Computed properties of K2MnI3Cl3 (Fmm2)

K2MnI3Cl3 was derived from K2MnCl6 (Fm-3m) by replacing 50% of the Cl by I in an ordered pattern.

The geometry is from r2SCAN (our DFT code, 500 eV cutoff) under symmetry constraints. Values from the hybrid HSE06 (our DFT code) follow a separate relaxation.

Computing times, on virtual CPUs of a shared Intel Xeon server
Method | k-points | One run
r2SCAN (our DFT code) | 6×6×6 | 4.6 min on 2 CPUs
r2SCAN (VASP) | 6×6×6 | not given
r2SCAN+rVV10 (our DFT code) | 6×6×6 | 2.8 min on 2 CPUs
HSE06 (our DFT code) | 6×6×6 | 4 min on 16 CPUs
PBEsol+DMFT (w2dynamics) | 6×6×6 | not given
One run is the wall time to compute the 9-atom cell from scratch, at fixed geometry with those k-points, plus any analysis of its bands, orbitals and charges, which differs between methods. DMFT's k-points and times are for primitive cells, which can have fewer atoms, and one run covers its bands and all the iterations of its loop.

A machine-learned potential finds that this structure, once disturbed, distorts and gains at least 14 meV per atom. The formation energy's elemental references include the I2 molecule and antiferromagnetic fcc Mn. HSE06 tends to make a metal's bands too wide and its moments too large, so a GGA is often nearer to measurement. The density of states is a broadened average over interpolated bands, and can be 20% or more from the value at the Fermi level itself. The spins were started parallel, and another order may lie lower.

The crystal is orthorhombic (Fmm2). Its primitive cell in JSON:
{"lattice_angstrom": [[0.0, 5.312, 5.3951], [5.1724, 0.0, 5.3951], [5.1724, 5.312, 0.0]], "species": ["Cl", "Cl", "Cl", "I", "I", "I", "K", "K", "Mn"], "fractional": [[0.7701, 0.2077, 0.2299], [0.2077, 0.7701, 0.7923], [0.7728, 0.7728, 0.2272], [0.2606, 0.7455, 0.2545], [0.7455, 0.2606, 0.7394], [0.2389, 0.2389, 0.7611], [0.259, 0.259, 0.241], [0.759, 0.759, 0.741], [0.9863, 0.9863, 0.0137]]}

At 0 K, the machine-learned potential PET-OMat-S finds it unstable, with imaginary vibration at the zone centre (down to 41i cm⁻¹).

Formation energy (eV/atom): r2SCAN gives −1.411, HSE06 gives −1.232
Spin moment per atom (μB): r2SCAN gives 0.34, HSE06 gives 0.33
Volume per atom (Å³): r2SCAN gives 32.94, HSE06 gives 34.13
Density of states within 0.4 eV of E_F (states/eV per atom): r2SCAN gives 0.20, HSE06 gives 0.13

It has no band gap in r2SCAN, and the states at the Fermi level are mainly I p. It has none in HSE06 either. Dynamical mean-field theory (PBEsol+DMFT in w2dynamics; U = 6.8 eV and J = 0.76 eV on Mn d; a static U of 4 eV on Cl p and 3 eV on I p) describes the paramagnet at 600 K. Such results depend on U and J, and a gap is typically 0.6 eV off. The paramagnet is an insulator, whose states are 4% Mn d just below the gap and 31% just above. It has a gap of about 0.2 eV and unscreened d moments of up to 3.6 μB.